Relaxed structures: TaMoSTe3

A uniaxial stress strained TaMoSTe3 along [1-100]. Positive strain is tensile. Indices refer to the conventional cell of the ordered crystal (P3m1). The atoms and the rest of the lattice relaxed, so that the only stress is the imposed one.

TaMoSTe3 (P3m1), -1.2% uniaxial strain along [1-100], relaxed in rev-vdW-DF2 (VASP):
{"group": "Cm", "cell": {"a": 6.007, "b": 3.522, "c": 13.642, "beta": 90.05}, "sites": [["Mo", "2a", 0.1664, 0.5, 0.7423], ["S", "2a", 0.1681, 0.5, 0.3757], ["Ta", "2a", 0.3338, 0, 0.2702], ["Te", "2a", 0.1681, 0.5, 0.1272], ["Te", "2a", 0.3315, 0, 0.608], ["Te", "2a", 0.332, 0, 0.8767]]}

TaMoSTe3 (P3m1), -2.4% uniaxial strain along [1-100], relaxed in rev-vdW-DF2 (VASP):
{"group": "Cm", "cell": {"a": 5.934, "b": 3.534, "c": 13.662, "beta": 90.13}, "sites": [["Mo", "2a", 0.1657, 0.5, 0.7422], ["S", "2a", 0.1701, 0.5, 0.3761], ["Ta", "2a", 0.3348, 0, 0.2702], ["Te", "2a", 0.1701, 0.5, 0.1271], ["Te", "2a", 0.329, 0, 0.6076], ["Te", "2a", 0.3303, 0, 0.8768]]}

TaMoSTe3 (P3m1), -3.6% uniaxial strain along [1-100], relaxed in rev-vdW-DF2 (VASP):
{"group": "Cm", "cell": {"a": 5.861, "b": 3.548, "c": 13.68, "beta": 90.2}, "sites": [["Mo", "2a", 0.1653, 0.5, 0.742], ["S", "2a", 0.1719, 0.5, 0.3765], ["Ta", "2a", 0.3355, 0, 0.2703], ["Te", "2a", 0.1719, 0.5, 0.127], ["Te", "2a", 0.3267, 0, 0.6072], ["Te", "2a", 0.3288, 0, 0.877]]}

TaMoSTe3 (P3m1), -3.6% uniaxial strain along [1-100], other dimensions held, relaxed in rev-vdW-DF2 (VASP):
{"group": "Cm", "cell": {"a": 5.861, "b": 3.51, "c": 13.623, "beta": 90.0}, "sites": [["Mo", "2a", 0.1663, 0.5, 0.2579], ["S", "2a", 0.1693, 0.5, 0.6226], ["Ta", "2a", 0.3343, 0, 0.7298], ["Te", "2a", 0.1708, 0.5, 0.874], ["Te", "2a", 0.3297, 0, 0.1219], ["Te", "2a", 0.3297, 0, 0.3939]]}
